Relaxed structures: Fe3PdN

In Fe3PdN, every N atom was replaced by C, O or P. Each began in the structure of Fe3PdN, and the atoms and the lattice relaxed within its symmetry.

Fe3PdN (Pm-3m), spin-polarized, relaxed in r2SCAN (our DFT code):
{"group": "Pm-3m", "cell": {"a": 3.848}, "sites": [["Fe", "3c", 0, 0.5, 0.5], ["N", "1b", 0.5, 0.5, 0.5], ["Pd", "1a", 0, 0, 0]]}

Fe3PdN (Pm-3m), spin-polarized, relaxed in rVV10 (VASP):
{"group": "Pm-3m", "cell": {"a": 3.883}, "sites": [["Fe", "3c", 0, 0.5, 0.5], ["N", "1b", 0.5, 0.5, 0.5], ["Pd", "1a", 0, 0, 0]]}

Fe3PdN (Pm-3m), spin-polarized, relaxed in SCAN (VASP):
{"group": "Pm-3m", "cell": {"a": 3.84}, "sites": [["Fe", "3c", 0, 0.5, 0.5], ["N", "1b", 0.5, 0.5, 0.5], ["Pd", "1a", 0, 0, 0]]}

Fe3PdN (Pm-3m), spin-polarized, relaxed in MS-PBEl (VASP):
{"group": "Pm-3m", "cell": {"a": 3.843}, "sites": [["Fe", "3c", 0, 0.5, 0.5], ["N", "1b", 0.5, 0.5, 0.5], ["Pd", "1a", 0, 0, 0]]}

Fe3PdC (Pm-3m), spin-polarized, relaxed in r2SCAN (our DFT code):
{"group": "Pm-3m", "cell": {"a": 3.867}, "sites": [["C", "1b", 0.5, 0.5, 0.5], ["Fe", "3c", 0, 0.5, 0.5], ["Pd", "1a", 0, 0, 0]]}

Fe3PdC (Pm-3m), spin-polarized, relaxed in PBEsol (our DFT code):
{"group": "Pm-3m", "cell": {"a": 3.775}, "sites": [["C", "1b", 0.5, 0.5, 0.5], ["Fe", "3c", 0, 0.5, 0.5], ["Pd", "1a", 0, 0, 0]]}

Fe3PdC (Pm-3m), spin-polarized, relaxed in rVV10 (VASP):
{"group": "Pm-3m", "cell": {"a": 3.858}, "sites": [["C", "1b", 0.5, 0.5, 0.5], ["Fe", "3c", 0, 0.5, 0.5], ["Pd", "1a", 0, 0, 0]]}

Fe3PdC (Pm-3m), spin-polarized, relaxed in SCAN (VASP):
{"group": "Pm-3m", "cell": {"a": 3.855}, "sites": [["C", "1b", 0.5, 0.5, 0.5], ["Fe", "3c", 0, 0.5, 0.5], ["Pd", "1a", 0, 0, 0]]}

Fe3PdC (Pm-3m), spin-polarized, relaxed in MS-PBEl (VASP):
{"group": "Pm-3m", "cell": {"a": 3.859}, "sites": [["C", "1b", 0.5, 0.5, 0.5], ["Fe", "3c", 0, 0.5, 0.5], ["Pd", "1a", 0, 0, 0]]}

Fe3PdO (Pm-3m), spin-polarized, relaxed in PBEsol (our DFT code):
{"group": "Pm-3m", "cell": {"a": 3.816}, "sites": [["Fe", "3c", 0, 0.5, 0.5], ["O", "1b", 0.5, 0.5, 0.5], ["Pd", "1a", 0, 0, 0]]}

Fe3PdO (Pm-3m), spin-polarized, relaxed in rVV10 (VASP):
{"group": "Pm-3m", "cell": {"a": 3.914}, "sites": [["Fe", "3c", 0, 0.5, 0.5], ["O", "1b", 0.5, 0.5, 0.5], ["Pd", "1a", 0, 0, 0]]}

Fe3PdO (Pm-3m), spin-polarized, relaxed in SCAN (VASP):
{"group": "Pm-3m", "cell": {"a": 3.878}, "sites": [["Fe", "3c", 0, 0.5, 0.5], ["O", "1b", 0.5, 0.5, 0.5], ["Pd", "1a", 0, 0, 0]]}

Fe3PdO (Pm-3m), spin-polarized, relaxed in MS-PBEl (VASP):
{"group": "Pm-3m", "cell": {"a": 3.883}, "sites": [["Fe", "3c", 0, 0.5, 0.5], ["O", "1b", 0.5, 0.5, 0.5], ["Pd", "1a", 0, 0, 0]]}

Fe3PdP (Pm-3m), spin-polarized, unstable to distortion according to a learned potential, relaxed in PBEsol (our DFT code):
{"group": "Pm-3m", "cell": {"a": 4.117}, "sites": [["Fe", "3c", 0, 0.5, 0.5], ["P", "1b", 0.5, 0.5, 0.5], ["Pd", "1a", 0, 0, 0]]}

Fe3PdP (Pm-3m), spin-polarized, unstable to distortion according to a learned potential, relaxed in rVV10 (VASP):
{"group": "Pm-3m", "cell": {"a": 4.208}, "sites": [["Fe", "3c", 0, 0.5, 0.5], ["P", "1b", 0.5, 0.5, 0.5], ["Pd", "1a", 0, 0, 0]]}

Fe3PdP (Pm-3m), spin-polarized, unstable to distortion according to a learned potential, relaxed in SCAN (VASP):
{"group": "Pm-3m", "cell": {"a": 4.179}, "sites": [["Fe", "3c", 0, 0.5, 0.5], ["P", "1b", 0.5, 0.5, 0.5], ["Pd", "1a", 0, 0, 0]]}

Fe3PdP (Pm-3m), spin-polarized, unstable to distortion according to a learned potential, relaxed in MS-PBEl (VASP):
{"group": "Pm-3m", "cell": {"a": 4.179}, "sites": [["Fe", "3c", 0, 0.5, 0.5], ["P", "1b", 0.5, 0.5, 0.5], ["Pd", "1a", 0, 0, 0]]}

Fe3PdP (Pm-3m), spin-polarized, unstable to distortion according to a learned potential, relaxed in HSE12 (our DFT code):
{"group": "Pm-3m", "cell": {"a": 4.282}, "sites": [["Fe", "3c", 0, 0.5, 0.5], ["P", "1b", 0.5, 0.5, 0.5], ["Pd", "1a", 0, 0, 0]]}

Fe3PdO (Pm-3m), held on the lattice of Fe3PdN, spin-polarized, relaxed in r2SCAN (our DFT code):
{"group": "Pm-3m", "cell": {"a": 3.848}, "sites": [["Fe", "3c", 0, 0.5, 0.5], ["O", "1b", 0.5, 0.5, 0.5], ["Pd", "1a", 0, 0, 0]]}

Fe3PdO (Pm-3m), held on the lattice of Fe3PdN, spin-polarized, relaxed in PBEsol (our DFT code):
{"group": "Pm-3m", "cell": {"a": 3.794}, "sites": [["Fe", "3c", 0, 0.5, 0.5], ["O", "1b", 0.5, 0.5, 0.5], ["Pd", "1a", 0, 0, 0]]}

Fe3PdO (Pm-3m), held on the lattice of Fe3PdN, spin-polarized, relaxed in rVV10 (VASP):
{"group": "Pm-3m", "cell": {"a": 3.883}, "sites": [["Fe", "3c", 0, 0.5, 0.5], ["O", "1b", 0.5, 0.5, 0.5], ["Pd", "1a", 0, 0, 0]]}

Fe3PdO (Pm-3m), held on the lattice of Fe3PdN, spin-polarized, relaxed in SCAN (VASP):
{"group": "Pm-3m", "cell": {"a": 3.84}, "sites": [["Fe", "3c", 0, 0.5, 0.5], ["O", "1b", 0.5, 0.5, 0.5], ["Pd", "1a", 0, 0, 0]]}

Fe3PdO (Pm-3m), held on the lattice of Fe3PdN, spin-polarized, relaxed in MS-PBEl (VASP):
{"group": "Pm-3m", "cell": {"a": 3.843}, "sites": [["Fe", "3c", 0, 0.5, 0.5], ["O", "1b", 0.5, 0.5, 0.5], ["Pd", "1a", 0, 0, 0]]}
